Relaxed structures: BiBr

In BiBr, one Bi atom in 16 (site 3 of 4) was replaced by Ge, Se or Sn. All runs used one cell of 32 atoms, in which the atoms and the lattice relaxed.

BiBr (P-1), relaxed in r2SCAN+D3(BJ):
{"group": "P-1", "cell": {"a": 4.247, "b": 7.084, "c": 19.59, "alpha": 90.29, "beta": 95.89, "gamma": 107.42}, "sites": [["Bi", "2i", 0.0586, 0.2615, 0.8479], ["Bi", "2i", 0.1731, 0.3434, 0.0027], ["Bi", "2i", 0.2783, 0.2003, 0.3479], ["Bi", "2i", 0.3301, 0.1576, 0.5032], ["Br", "2i", 0.065, 0.5118, 0.6252], ["Br", "2i", 0.3183, 0.4603, 0.1855], ["Br", "2i", 0.3792, 0.0842, 0.686], ["Br", "2i", 0.437, 0.985, 0.8826]]}

BiBr (P-1), relaxed in rVV10:
{"group": "P-1", "cell": {"a": 4.339, "b": 7.01, "c": 19.642, "alpha": 89.98, "beta": 84.02, "gamma": 72.02}, "sites": [["Bi", "2i", 0.0524, 0.7491, 0.1532], ["Bi", "2i", 0.1714, 0.6611, 0.9963], ["Bi", "2i", 0.2874, 0.7821, 0.652], ["Bi", "2i", 0.3332, 0.8379, 0.4948], ["Br", "2i", 0.0524, 0.5132, 0.3753], ["Br", "2i", 0.3207, 0.5371, 0.813], ["Br", "2i", 0.3732, 0.9292, 0.3111], ["Br", "2i", 0.4288, 0.0319, 0.1165]]}

Ge substituting for Bi (site 3 of 4) in BiBr (P-1), 1 in 16, spin-polarized, relaxed in r2SCAN+D3(BJ):
32
Lattice="-6.7513 2.1185 -0.0284 0 8.4752 0.0355 -0.6517 -2.1977 -19.4657" pbc="T T T"
Bi -2.963 2.037 -19.414
Bi -2.961 6.272 -19.391
Br -0.679 -0.092 -17.185
Br -0.681 4.145 -17.171
Bi -5.543 -0.096 -16.522
Bi -5.543 4.146 -16.507
Br -3.643 2.019 -15.845
Br -3.64 6.258 -15.817
Br -6.678 2.152 -13.388
Br -6.688 6.294 -13.375
Bi -1.843 2.099 -12.663
Bi -1.791 6.339 -12.591
Br -3.73 -0.067 -12.065
Br -3.717 4.26 -12.027
Ge -0.961 6.326 -9.915
Bi -6.034 2.123 -9.792
Bi -6.046 6.283 -9.767
Bi -1.461 2.078 -9.643
Br -3.712 4.211 -7.305
Br -3.709 8.403 -7.317
Bi -5.624 2.053 -6.78
Bi -5.647 6.319 -6.754
Br -0.782 2.043 -6.095
Br -0.806 6.321 -6.14
Br -3.771 2.128 -3.621
Br -3.767 6.368 -3.608
Bi -1.864 4.244 -2.962
Bi -1.861 8.482 -2.939
Br -6.72 4.244 -2.309
Br -6.716 8.478 -2.311
Bi -4.432 2.113 -0.067
Bi -4.434 6.353 -0.051

Ge substituting for Bi (site 3 of 4) in BiBr (P-1), 1 in 16, spin-polarized, relaxed in rVV10 (doubtful):
32
Lattice="-6.604 2.1693 -0.0195 -0.0025 8.6707 0.0292 -0.6059 -2.2331 -19.587" pbc="T T T"
Bi -2.831 2.101 -19.521
Bi -2.83 6.439 -19.501
Br -0.749 -0.07 -17.32
Br -0.757 4.261 -17.292
Bi -5.462 -0.076 -16.592
Bi -5.459 4.267 -16.581
Br -3.535 2.09 -15.921
Br -3.535 6.431 -15.887
Br -6.619 2.181 -13.545
Br -6.61 6.469 -13.511
Bi -1.898 2.153 -12.775
Bi -1.885 6.477 -12.642
Br -3.816 -0.031 -12.174
Br -3.824 4.325 -12.108
Bi -5.929 2.091 -9.881
Ge -1.16 6.466 -9.854
Bi -5.922 6.516 -9.846
Bi -1.429 2.135 -9.708
Br -3.397 4.326 -7.413
Br -3.388 8.601 -7.389
Bi -5.309 2.116 -6.845
Bi -5.344 6.47 -6.805
Br -0.615 2.096 -6.081
Br -0.614 6.475 -6.057
Br -3.672 2.174 -3.674
Br -3.673 6.515 -3.657
Bi -1.746 4.343 -2.996
Bi -1.743 8.677 -2.977
Br -6.447 4.345 -2.295
Br -6.452 8.675 -2.266
Bi -4.376 2.166 -0.068
Bi -4.374 6.504 -0.056

Se substituting for Bi (site 3 of 4) in BiBr (P-1), 1 in 16, relaxed in r2SCAN+D3(BJ):
32
Lattice="-6.6196 2.1616 0.0488 -0.0035 8.6347 0.0556 -0.4321 -2.2822 -19.3299" pbc="T T T"
Bi -2.631 2.049 -19.217
Bi -2.625 6.363 -19.182
Br -6.996 2.041 -17.018
Br -0.387 4.181 -17.04
Bi -5.174 -0.127 -16.316
Bi -5.172 4.187 -16.284
Br -3.308 2.016 -15.663
Br -3.256 6.353 -15.512
Br -6.55 2.079 -13.216
Br -6.554 6.465 -13.188
Bi -1.746 2.106 -12.529
Bi -1.747 6.42 -12.484
Br -3.604 -0.08 -11.939
Br -3.631 4.277 -11.901
Se -0.977 6.4 -9.81
Bi -5.832 2.113 -9.688
Bi -5.83 6.379 -9.657
Bi -1.34 2.082 -9.52
Br -3.717 4.245 -7.579
Br -3.588 8.553 -7.216
Bi -5.481 2.043 -6.668
Bi -5.48 6.415 -6.635
Br -0.733 6.374 -6.122
Br -0.692 2.071 -6.037
Br -3.647 2.198 -3.557
Br -3.642 6.506 -3.527
Bi -1.759 4.344 -2.889
Bi -1.769 8.665 -2.862
Br -6.528 4.344 -2.168
Br -6.521 8.668 -2.185
Bi -4.291 2.165 0.008
Bi -4.294 6.493 0.041

Se substituting for Bi (site 3 of 4) in BiBr (P-1), 1 in 16, relaxed in rVV10:
32
Lattice="-6.5701 2.2024 0.044 -0.006 8.7897 0.0671 -0.451 -2.3487 -19.3659" pbc="T T T"
Bi -2.619 2.057 -19.237
Bi -2.616 6.446 -19.198
Br -0.523 -0.158 -17.116
Br -0.531 4.228 -17.081
Bi -5.246 -0.157 -16.328
Bi -5.25 4.232 -16.291
Br -3.353 2.026 -15.66
Br -3.3 6.433 -15.503
Br -6.599 2.128 -13.301
Br -6.604 6.576 -13.265
Bi -1.856 2.143 -12.536
Bi -1.846 6.531 -12.506
Br -3.733 -0.092 -11.957
Br -3.769 4.356 -11.858
Bi -5.771 2.12 -9.762
Se -1.03 6.51 -9.762
Bi -5.779 6.511 -9.721
Bi -1.347 2.103 -9.48
Br -3.512 4.322 -7.582
Br -3.386 8.689 -7.223
Bi -5.306 2.07 -6.686
Bi -5.315 6.518 -6.645
Br -0.633 6.478 -6.068
Br -0.579 2.086 -5.982
Br -3.599 2.24 -3.608
Br -3.598 6.616 -3.569
Bi -1.678 4.419 -2.924
Bi -1.696 8.816 -2.894
Br -6.385 4.417 -2.155
Br -6.374 8.825 -2.181
Bi -4.296 2.201 -0.019
Bi -4.304 6.604 0.019

Sn substituting for Bi (site 3 of 4) in BiBr (P-1), 1 in 16, spin-polarized, relaxed in r2SCAN+D3(BJ):
32
Lattice="-6.7305 2.1309 -0.0506 0.0014 8.5286 0.0287 -0.7106 -2.1962 -19.5154" pbc="T T T"
Bi -3.037 2.069 -19.474
Bi -3.035 6.332 -19.454
Br -0.765 -0.07 -17.222
Br -0.761 4.194 -17.209
Bi -5.614 -0.07 -16.588
Bi -5.613 4.19 -16.57
Br -3.718 2.056 -15.911
Br -3.722 6.321 -15.908
Br -6.707 2.119 -13.435
Br -6.711 6.375 -13.421
Bi -1.852 2.11 -12.705
Bi -1.895 6.382 -12.75
Br -3.783 -0.023 -12.186
Br -3.783 4.243 -12.214
Sn -1.101 6.365 -9.858
Bi -5.972 2.202 -9.82
Bi -5.976 6.26 -9.796
Bi -1.451 2.099 -9.669
Br -3.684 8.449 -7.381
Br -3.635 4.249 -7.24
Bi -5.573 2.086 -6.814
Bi -5.598 6.347 -6.789
Br -0.747 2.05 -6.098
Br -0.758 6.378 -6.123
Br -3.758 2.138 -3.632
Br -3.755 6.415 -3.622
Bi -1.866 4.274 -2.97
Bi -1.858 8.537 -2.947
Br -6.715 4.276 -2.324
Br -6.713 8.529 -2.319
Bi -4.44 2.132 -0.082
Bi -4.441 6.398 -0.065

Sn substituting for Bi (site 3 of 4) in BiBr (P-1), 1 in 16, spin-polarized, relaxed in rVV10 (doubtful):
32
Lattice="-6.5751 2.1828 -0.035 -0.0021 8.7256 0.0258 -0.6447 -2.2395 -19.6491" pbc="T T T"
Bi -2.88 2.125 -19.592
Bi -2.88 6.49 -19.576
Br -0.815 -0.058 -17.37
Br -0.819 4.299 -17.339
Bi -5.505 -0.06 -16.672
Bi -5.5 4.3 -16.655
Br -3.582 2.115 -15.992
Br -3.59 6.485 -15.996
Br -6.608 2.166 -13.593
Br -6.592 6.545 -13.552
Bi -1.881 2.169 -12.821
Bi -1.95 6.526 -12.821
Br -3.829 0.001 -12.284
Br -3.849 4.328 -12.285
Bi -5.839 2.163 -9.906
Bi -5.805 6.5 -9.863
Sn -1.267 6.498 -9.827
Bi -1.39 2.16 -9.741
Br -3.37 8.659 -7.409
Br -3.34 4.345 -7.333
Bi -5.283 2.139 -6.868
Bi -5.307 6.498 -6.818
Br -0.609 2.111 -6.094
Br -0.599 6.512 -6.054
Br -3.664 2.185 -3.68
Br -3.666 6.561 -3.661
Bi -1.752 4.372 -3.005
Bi -1.745 8.733 -2.987
Br -6.435 4.376 -2.311
Br -6.443 8.729 -2.277
Bi -4.379 2.183 -0.084
Bi -4.377 6.547 -0.067
